Relaxed structures: SnSi5C6

In SnSi5C6, one Si atom in 15 (site 1 of 5) was replaced by Al or P. All runs used one cell of 36 atoms, in which the atoms and the lattice relaxed.

Al substituting for Si (site 1 of 5) in SnSi5C6 (P3m1), 1 in 15, spin-polarized, relaxed in PBE (VASP):
{"group": "P31m", "cell": {"a": 5.508, "c": 15.769}, "sites": [["Al", "1a", 0, 0, 0.1515], ["C", "1a", 0, 0, 0.2773], ["C", "1a", 0, 0, 0.9556], ["C", "2b", "1/3", "2/3", 0.2725], ["C", "2b", "1/3", "2/3", 0.9532], ["C", "3c", 0, 0.333, 0.7945], ["C", "3c", 0, 0.3344, 0.4762], ["C", "3c", 0, 0.6491, 0.114], ["C", "3c", 0, 0.6667, 0.635], ["Si", "1a", 0, 0, 0.8349], ["Si", "2b", "1/3", "2/3", 0.152], ["Si", "2b", "1/3", "2/3", 0.8338], ["Si", "3c", 0, 0.333, 0.6746], ["Si", "3c", 0, 0.6631, 0.9946], ["Si", "3c", 0, 0.6667, 0.5146], ["Sn", "3c", 0, 0.3344, 0.336]]}

P substituting for Si (site 1 of 5) in SnSi5C6 (P3m1), 1 in 15, relaxed in PBE (VASP):
{"group": "P31m", "cell": {"a": 5.485, "c": 15.682}, "sites": [["C", "1a", 0, 0, 0.0455], ["C", "1a", 0, 0, 0.7326], ["C", "2b", "1/3", "2/3", 0.0438], ["C", "2b", "1/3", "2/3", 0.7267], ["C", "3c", 0, 0.3224, 0.8836], ["C", "3c", 0, 0.3334, 0.3654], ["C", "3c", 0, 0.6663, 0.2048], ["C", "3c", 0, 0.6674, 0.525], ["P", "1a", 0, 0, 0.8438], ["Si", "1a", 0, 0, 0.1668], ["Si", "2b", "1/3", "2/3", 0.166], ["Si", "2b", "1/3", "2/3", 0.8428], ["Si", "3c", 0, 0.3311, 0.0066], ["Si", "3c", 0, 0.3333, 0.4867], ["Si", "3c", 0, 0.6666, 0.3259], ["Sn", "3c", 0, 0.6682, 0.6659]]}
